Crystal record: SrSnCO (P3m1)

This crystal was derived from PbSnCO (P3m1; itself made from GaN by substitution) by replacing Pb by Sr.

Method
Structure relaxed by rev-vdW-DF2 in the program VASP. Also run on that structure: the hybrid HSE06 (VASP).

Computing times, on virtual CPUs of a shared server
Method | k-points | One run
rev-vdW-DF2 (VASP) | 10×10×5 | 76 s on 1 CPU
HSE06 (VASP) | 5×5×3 | 4.1 min on 1 CPU
One run is the wall time to compute the 4-atom cell from scratch, at fixed geometry with those k-points, plus any analysis of its bands, orbitals and charges, which differs between methods.

The formation energy's elemental references include diamond-cubic C.

Structure
data_SrSnCO
_symmetry_space_group_name_H-M 'P3m1'
_symmetry_Int_Tables_number 156
_cell_length_a 3.767
_cell_length_b 3.767
_cell_length_c 6.195
_cell_angle_alpha 90
_cell_angle_beta 90
_cell_angle_gamma 120
loop_
_atom_site_label
_atom_site_fract_x
_atom_site_fract_y
_atom_site_fract_z
C1 0 0 0.4241
O1 0.3333 0.6667 0.8461
Sn1 0.3333 0.6667 0.5005
Sr1 0 0 0.9793

Sr has 1 C at 2.76 and 3 O at 2.33 Å; Sn has 3 C at 2.23 and 1 O at 2.14 Å.

Properties
Property | rev-vdW-DF2 | HSE06
Band gap (eV) | 0.25 | 1.24
Formation energy (eV/atom) | −0.844 | n/a
Volume per atom (Å³) | 19.04 | n/a
Highest TO phonon at Γ (cm⁻¹) | 502 | n/a

Stability
At 0 K, rev-vdW-DF2 finds no imaginary vibration at the zone centre.